Relaxed structures: GaAlN2

In GaAlN2, one Ga atom in 9 was replaced by Zn, Cd or Pb. All runs used one cell of 36 atoms, in which the atoms and the lattice relaxed.

Zn substituting for Ga in GaAlN2 (P3m1), 1 in 9, spin-polarized, relaxed in PBE (VASP):
{"group": "R3m", "cell": {"a": 9.504, "c": 15.511}, "sites": [["Al", "9b", 0.2209, 0.1105, 0.9448], ["Al", "9b", 0.2221, 0.4442, 0.9442], ["Al", "9b", 0.2221, 0.4443, 0.2773], ["Ga", "3a", 0, 0, 0.1116], ["Ga", "3a", 0, 0, 0.445], ["Ga", "18c", 0.0002, 0.3322, 0.779], ["N", "3a", 0, 0, 0.24], ["N", "3a", 0, 0, 0.5727], ["N", "3a", 0, 0, 0.9115], ["N", "9b", 0.2191, 0.4382, 0.3992], ["N", "9b", 0.2218, 0.4436, 0.7351], ["N", "9b", 0.2221, 0.4442, 0.0677], ["N", "18c", 0.0004, 0.3337, 0.5732], ["Zn", "3a", 0, 0, 0.7811]]}

Cd substituting for Ga in GaAlN2 (P3m1), 1 in 9, spin-polarized, relaxed in PBE (VASP):
{"group": "R3m", "cell": {"a": 9.554, "c": 15.62}, "sites": [["Al", "9b", 0.221, 0.442, 0.6086], ["Al", "9b", 0.222, 0.444, 0.9472], ["Al", "9b", 0.222, 0.444, 0.2773], ["Cd", "3a", 0, 0, 0.1153], ["Ga", "3a", 0, 0, 0.4446], ["Ga", "3a", 0, 0, 0.7777], ["Ga", "18c", 0.0007, 0.3336, 0.4458], ["N", "3a", 0, 0, 0.2549], ["N", "3a", 0, 0, 0.5734], ["N", "3a", 0, 0, 0.9062], ["N", "9b", 0.2107, 0.4215, 0.7285], ["N", "9b", 0.2211, 0.4422, 0.07], ["N", "9b", 0.2221, 0.4443, 0.4008], ["N", "18c", 0.0015, 0.3347, 0.9059]]}

Pb substituting for Ga in GaAlN2 (P3m1), 1 in 9, spin-polarized, relaxed in PBE (VASP):
{"group": "R3m", "cell": {"a": 9.601, "c": 15.665}, "sites": [["Al", "9b", 0.2203, 0.4405, 0.2736], ["Al", "9b", 0.2206, 0.4411, 0.6161], ["Al", "9b", 0.222, 0.4439, 0.9441], ["Ga", "3a", 0, 0, 0.1111], ["Ga", "3a", 0, 0, 0.4434], ["Ga", "18c", 0.0033, 0.335, 0.1119], ["N", "3a", 0, 0, 0.2402], ["N", "3a", 0, 0, 0.5731], ["N", "3a", 0, 0, 0.9285], ["N", "9b", 0.2087, 0.4174, 0.3932], ["N", "9b", 0.2205, 0.441, 0.738], ["N", "9b", 0.222, 0.444, 0.0675], ["N", "18c", 0.0024, 0.3354, 0.5724], ["Pb", "3a", 0, 0, 0.7805]]}
